Relaxed structures: Y8Ru

One point defect at a time was put into Y8Ru: Y vacancy (11-fold site); Ru interstitial; He interstitial. The perfect cell has 27 atoms. Its lattice was held, and the atoms relaxed.

A neutral Y vacancy (11-fold site) in Y8Ru (P-62m), 27-atom cell, relaxed in r2SCAN:
{"group": "P-6", "cell": {"a": 9.081, "c": 11.354}, "sites": [["Ru", "1b", 0, 0, 0.5], ["Ru", "2g", 0, 0, 0.1632], ["Y", "1e", "2/3", "1/3", 0], ["Y", "2h", "1/3", "2/3", 0.345], ["Y", "2i", "2/3", "1/3", 0.3254], ["Y", "3j", 0.2414, 0.0198, 0], ["Y", "3k", 0.3904, 0.3879, 0.5], ["Y", "6l", 0.0267, 0.6196, 0.1605], ["Y", "6l", 0.236, 0.0067, 0.3328]]}

A neutral Y vacancy (11-fold site) in Y8Ru (P-62m), 27-atom cell, relaxed in PBEsol:
{"group": "P-6", "cell": {"a": 8.959, "c": 11.006}, "sites": [["Ru", "1b", 0, 0, 0.5], ["Ru", "2g", 0, 0, 0.1643], ["Y", "1e", "2/3", "1/3", 0], ["Y", "2h", "1/3", "2/3", 0.3425], ["Y", "2i", "2/3", "1/3", 0.3273], ["Y", "3j", 0.243, 0.0134, 0], ["Y", "3k", 0.3851, 0.3838, 0.5], ["Y", "6l", 0.0194, 0.6212, 0.1618], ["Y", "6l", 0.2395, 0.005, 0.3332]]}

A neutral Ru interstitial in Y8Ru (P-62m), 27-atom cell, relaxed in r2SCAN:
28
Lattice="9.0806 0 0 -4.5403 7.864 0 0 0 11.3538" pbc="T T T"
Y 2.147 0.086 0.018
Y 4.727 2.678 0.091
Y -0.199 5.115 0.058
Y 5.65 0.032 1.892
Ru 8.911 0.03 1.892
Ru 7.014 2.771 1.892
Y 1.624 3 1.892
Y 5.987 5.269 1.892
Y 4.727 2.678 3.694
Y -0.199 5.115 3.726
Y 2.147 0.086 3.766
Y 3.321 6.005 3.795
Y 8.092 1.696 4.092
Y 1.875 3.081 5.674
Y 6.128 5.084 5.699
Y 0.888 7.747 5.714
Ru 4.674 7.59 5.771
Y 2.269 0.089 7.569
Y 8.099 1.661 7.569
Y 4.722 2.628 7.569
Y -0.12 5.041 7.569
Y 3.298 5.922 7.569
Y 6.128 5.084 9.439
Ru 4.674 7.59 9.368
Y 0.888 7.747 9.425
Y 1.875 3.081 9.465
Y 8.092 1.696 11.046
Y 3.321 6.005 11.343

A neutral Ru interstitial in Y8Ru (P-62m), 27-atom cell, relaxed in PBEsol:
28
Lattice="8.9589 0 0 -4.4794 7.7586 0 0 0 11.0058" pbc="T T T"
Y 4.669 2.66 0.072
Y -0.228 5.009 0.07
Y 5.559 0.029 1.834
Ru 8.865 0.035 1.834
Y 1.615 2.926 1.834
Ru 7.098 2.956 1.834
Y 5.861 5.273 1.834
Y 4.669 2.66 3.597
Y -0.228 5.009 3.599
Y 2.179 0.099 3.675
Y 3.23 5.881 3.683
Y 7.975 1.64 3.94
Y 1.814 2.998 5.519
Y 6.019 5.021 5.527
Y 0.909 7.647 5.53
Ru 4.599 7.483 5.615
Y 2.278 0.076 7.337
Y 7.961 1.656 7.337
Y 4.627 2.587 7.337
Y -0.136 5.001 7.337
Y 3.213 5.788 7.337
Y 6.019 5.021 9.148
Ru 4.599 7.483 9.059
Y 0.909 7.647 9.144
Y 1.814 2.998 9.155
Y 7.975 1.64 10.734
Y 2.179 0.099 10.999
Y 3.23 5.881 10.991

A neutral He interstitial in Y8Ru (P-62m), 27-atom cell, relaxed in r2SCAN:
28
Lattice="9.0806 0 0 -4.5403 7.864 0 0 0 11.3538" pbc="T T T"
Y 3.357 6.017 0.024
He 6.022 2.106 1.892
Y 1.841 3.024 1.892
Y -2.946 5.365 1.892
Y 0.88 7.675 1.892
Ru -4.439 7.799 1.892
Y 4.648 2.713 3.836
Y -0.097 5.088 3.795
Y 3.357 6.017 3.761
Y 2.252 0.149 3.854
Y -0.933 1.688 3.914
Y 0.969 7.814 5.648
Y 1.85 3.113 5.721
Y -2.908 5.071 5.676
Ru -4.43 7.689 5.71
Y 2.228 0.111 7.569
Y -1.001 1.752 7.569
Y 4.685 2.647 7.569
Y -0.089 5.182 7.569
Y 3.352 5.991 7.569
Y 1.85 3.113 9.417
Ru -4.43 7.689 9.428
Y -2.908 5.071 9.463
Y 0.969 7.814 9.49
Y -0.933 1.688 11.225
Y 2.252 0.149 11.285
Y 4.648 2.713 11.302
Y -0.097 5.088 11.343

A neutral He interstitial in Y8Ru (P-62m), 27-atom cell, relaxed in PBEsol:
28
Lattice="8.9589 0 0 -4.4794 7.7586 0 0 0 11.0058" pbc="T T T"
Y 3.306 5.901 0.002
He 5.901 2.085 1.834
Y 1.797 2.983 1.834
Y -2.909 5.246 1.834
Y 0.936 7.598 1.834
Ru -4.388 7.674 1.834
Y 2.253 0.126 3.724
Y 4.569 2.674 3.723
Y -0.091 5.055 3.68
Y 3.306 5.901 3.667
Y -0.929 1.699 3.765
Y 1.787 3.029 5.538
Y -2.867 5.004 5.51
Ru -4.381 7.616 5.548
Y 1.002 7.725 5.474
Y 2.243 0.094 7.337
Y -1.011 1.761 7.337
Y 4.591 2.62 7.337
Y -0.07 5.132 7.337
Y 3.297 5.87 7.337
Y 1.787 3.029 9.137
Ru -4.381 7.616 9.127
Y -2.867 5.004 9.164
Y 1.002 7.725 9.2
Y -0.929 1.699 10.91
Y 2.253 0.126 10.951
Y 4.569 2.674 10.952
Y -0.091 5.055 10.994
